Relaxed structures: CsCl

In CsCl, every Cl atom was replaced by Br or I. Each began in the structure of CsCl, and the atoms and the lattice relaxed within its symmetry.

CsBr (Fm-3m), held on the lattice of CsCl, relaxed in r2SCAN (VASP):
{"group": "Fm-3m", "cell": {"a": 7.003}, "sites": [["Br", "4b", 0, 0, 0.5], ["Cs", "4a", 0, 0, 0]]}
